Relaxed structures: CaLaIrCu

Films of CaLaIrCu were cut with (010) or (110) faces. Each has the bulk's composition, and bare surfaces. Indices refer to the conventional cell of the ordered crystal (Amm2). The in-plane lattice was held at the bulk's, and all atoms relaxed.

CaLaIrCu (Amm2), relaxed in PBEsol:
{"group": "Amm2", "cell": {"a": 4.092, "b": 4.021, "c": 11.034}, "sites": [["Ca", "2a", 0, 0, 0.9999], ["Cu", "2b", 0.5, 0, 0.5733], ["Ir", "2a", 0, 0, 0.7155], ["La", "2b", 0.5, 0, 0.2797]]}

The (010) surface of CaLaIrCu (Amm2), 10.1 Å film, relaxed in r2SCAN:
20
Lattice="11.1741 0 0 0 4.1247 0 0 0 21.0403" pbc="T T F"
Ca 5.298 0 6.331
Cu 0.99 2.062 6.384
La 8.846 2.062 6.586
Ir 2.395 0 6.671
Ir 8.001 0 8.277
Cu 6.401 2.062 8.32
Ca 0.106 0 8.461
La 3.092 2.062 8.481
Ir 2.342 0 10.52
Ca 5.542 0 10.52
Cu 0.787 2.062 10.52
La 8.699 2.062 10.52
Ca 0.106 0 12.58
La 3.092 2.062 12.559
Cu 6.401 2.062 12.721
Ir 8.001 0 12.763
Ir 2.395 0 14.369
La 8.846 2.062 14.455
Ca 5.298 0 14.709
Cu 0.99 2.062 14.656

The (010) surface of CaLaIrCu (Amm2), 10.1 Å film, relaxed in PBEsol:
20
Lattice="11.0327 0 0 0 4.092 0 0 0 21.0403" pbc="T T F"
Ca 5.239 0 6.408
Cu 0.965 2.046 6.435
La 8.735 2.046 6.636
Ir 2.367 0 6.736
Ir 7.93 0 8.33
Cu 6.314 2.046 8.358
Ca 0.085 0 8.501
La 3.053 2.046 8.522
Ir 2.335 0 10.52
Ca 5.465 0 10.52
Cu 0.77 2.046 10.52
La 8.57 2.046 10.52
Ca 0.085 0 12.54
La 3.053 2.046 12.518
Ir 7.93 0 12.71
Cu 6.314 2.046 12.682
Ir 2.367 0 14.304
La 8.735 2.046 14.405
Ca 5.239 0 14.633
Cu 0.965 2.046 14.605

The (110) surface of CaLaIrCu (Amm2), 8.6 Å film, relaxed in r2SCAN:
24
Lattice="5.8022 0 0 0 11.1741 0 0 0 20.1748" pbc="T T F"
Ca 1.415 5.596 6.44
La 4.284 3.107 6.612
Ir 1.487 2.602 6.745
Cu 4.239 6.353 6.662
Ca 2.805 11.107 7.694
Cu 5.788 0.811 7.867
Ir 2.77 7.89 7.985
La 5.702 8.68 8.03
Ir 4.27 2.4 9.335
La 1.373 3.193 9.373
Ca 4.247 5.609 9.431
Cu 1.353 6.402 9.449
Ca 5.712 0.022 10.744
Cu 2.804 0.815 10.725
Ir 5.689 7.987 10.84
La 2.783 8.78 10.802
La 4.257 3.093 12.145
Ir 1.386 2.303 12.19
Cu 4.171 6.398 12.307
Ca 1.351 5.52 12.481
Ir 2.669 8.189 13.43
Cu 5.72 0.766 13.513
La 5.675 8.694 13.563
Ca 2.741 0.009 13.735

The (110) surface of CaLaIrCu (Amm2), 8.6 Å film, relaxed in PBEsol:
24
Lattice="5.7369 0 0 0 11.0327 0 0 0 20.1748" pbc="T T F"
Ca 1.446 5.527 6.487
La 4.298 3.071 6.636
Cu 4.249 6.258 6.694
Ir 1.487 2.579 6.783
Ca 2.799 10.976 7.724
Cu 0.006 0.786 7.898
Ir 2.773 7.812 8.004
La 5.66 8.568 8.048
Ir 4.222 2.376 9.34
La 1.359 3.155 9.397
Ca 4.206 5.528 9.435
Cu 1.347 6.307 9.454
Ca 5.64 0.012 10.74
Cu 2.762 0.791 10.721
Ir 5.624 7.893 10.834
La 2.751 8.672 10.778
La 4.186 3.052 12.126
Ir 1.337 2.296 12.171
Cu 4.104 6.302 12.276
Ca 1.31 5.46 12.45
Ir 2.622 8.095 13.391
Cu 5.597 0.741 13.481
La 5.549 8.587 13.539
Ca 2.664 0.011 13.688
